Hf2MoSi6 (C222)

The starting structure is that of Ti2WSi6 (C222), with Ti replaced by Hf and W replaced by Mo.

How was it computed?
We optimised the atoms and lattice with plane-wave r2SCAN in our DFT code, keeping the symmetry. For comparison we relaxed it with PBEsol (our DFT code).

Computing times, on virtual CPUs of a shared AMD EPYC server
Method | k-points | One run
r2SCAN (our DFT code) | 7×7×5 | 76 s on 1 CPU
PBEsol (our DFT code) | 7×7×5 | 36 s on 1 CPU
rMS-RPBEl (VASP) | 7×7×5 | not given
rSCAN (GPAW) | 7×7×5 | not given
HSE06 (our DFT code) | 7×7×5 | 1.7 min on 4 CPUs
HISS (our DFT code) | 7×7×5 | 1.7 min on 4 CPUs
PBEsol+DMFT (w2dynamics) | 8×8×6 | not given
One run is the wall time to compute the 9-atom cell from scratch, at fixed geometry with those k-points, plus any analysis of its bands, orbitals and charges, which differs between methods. DMFT's k-points and times are for primitive cells, which can have fewer atoms, and one run covers its bands and all the iterations of its loop.

The resistivity is only the part that phonons cause in a perfect, ordered crystal, by the Boltzmann equation with harmonic phonons and no thermal expansion. In tests, half of 74 compounds measured 1.1 to 2 times r2SCAN's value, or 1.2 to 2.1 times PBEsol's, in part from their defects. A quarter measured more, carbides often several times as much, and a few about a third less than was computed. Spin-orbit coupling is left out, and can matter with Hf: in tests with Ta, W, Re, Ir and Pt, leaving it out put the resistivity 4 to 36% low. The mean over directions is the inverse of the mean conductivity, and is near a polycrystal's value.

Where are the atoms?
data_Hf2MoSi6
_symmetry_space_group_name_H-M 'C222'
_symmetry_Int_Tables_number 21
_cell_length_a 4.801
_cell_length_b 8.461
_cell_length_c 6.657
_cell_angle_alpha 90
_cell_angle_beta 90
_cell_angle_gamma 90
loop_
_atom_site_label
_atom_site_fract_x
_atom_site_fract_y
_atom_site_fract_z
Si1 0 0.1629 0
Si2 0.2358 0.0763 0.6744
Mo1 0 0.5 0
Hf1 0.25 0.25 0.3358

What does the calculation predict?
Property | r2SCAN | PBEsol
Formation energy (eV/atom) | −0.444 | −0.585
Volume per atom (Å³) | 15.02 | 14.83
Resistivity from phonons at 300 K (mean over directions), in μΩ cm | 18.9 | 18.2
Bulk modulus (GPa) | n/a | 167

It has no band gap in r2SCAN, and the states at the Fermi level are mainly Hf d, Si p and Mo d. It has none in HSE06 or HISS either. Dynamical mean-field theory (PBEsol+DMFT in w2dynamics; U = 3.2 eV and J = 0.53 eV on Mo d) describes the paramagnet at 600 K. Such results depend on U and J. The paramagnet is a Fermi liquid. It has a mass enhancement of 1.0 and no large unscreened d moment.

What is known of its stability?
At 0 K, r2SCAN finds no imaginary vibration in a supercell of 162 atoms.